Relaxed structures: NbP

The crystal structure of NbP was changed from I41md to zinc blende, WC type or NiAs type. The composition was held, and the atoms and the lattice relaxed within each structure's symmetry.

NbP (I41md), relaxed in revPBE (ABINIT):
{"group": "I4_1md", "cell": {"a": 3.356, "c": 11.483}, "sites": [["Nb", "4a", 0, 0, 0.5], ["P", "4a", 0, 0, 0.9173]]}

NbP (F-43m), unstable to distortion according to a learned potential, relaxed in PBEsol (VASP):
{"group": "F-43m", "cell": {"a": 5.525}, "sites": [["Nb", "4a", 0, 0, 0], ["P", "4d", 0.25, 0.25, 0.75]]}

NbP (F-43m), unstable to distortion according to a learned potential, relaxed in revPBE (ABINIT):
{"group": "F-43m", "cell": {"a": 5.61}, "sites": [["Nb", "4a", 0, 0, 0], ["P", "4d", 0.25, 0.25, 0.75]]}

NbP (F-43m), unstable to distortion according to a learned potential, relaxed in r2SCAN (VASP):
{"group": "F-43m", "cell": {"a": 5.565}, "sites": [["Nb", "4a", 0, 0, 0], ["P", "4d", 0.25, 0.25, 0.75]]}

NbP (P-6m2), relaxed in revPBE (ABINIT):
{"group": "P-6m2", "cell": {"a": 3.345, "c": 3.345}, "sites": [["Nb", "1a", 0, 0, 0], ["P", "1d", "1/3", "2/3", 0.5]]}

NbP (P63/mmc), relaxed in PBEsol (VASP):
{"group": "P6_3/mmc", "cell": {"a": 3.27, "c": 6.694}, "sites": [["Nb", "2a", 0, 0, 0], ["P", "2c", "1/3", "2/3", 0.25]]}

NbP (P63/mmc), relaxed in revPBE (ABINIT):
{"group": "P6_3/mmc", "cell": {"a": 3.328, "c": 6.736}, "sites": [["Nb", "2a", 0, 0, 0], ["P", "2c", "1/3", "2/3", 0.25]]}

NbP (P63/mmc), relaxed in r2SCAN (VASP):
{"group": "P6_3/mmc", "cell": {"a": 3.32, "c": 6.674}, "sites": [["Nb", "2a", 0, 0, 0], ["P", "2c", "1/3", "2/3", 0.25]]}
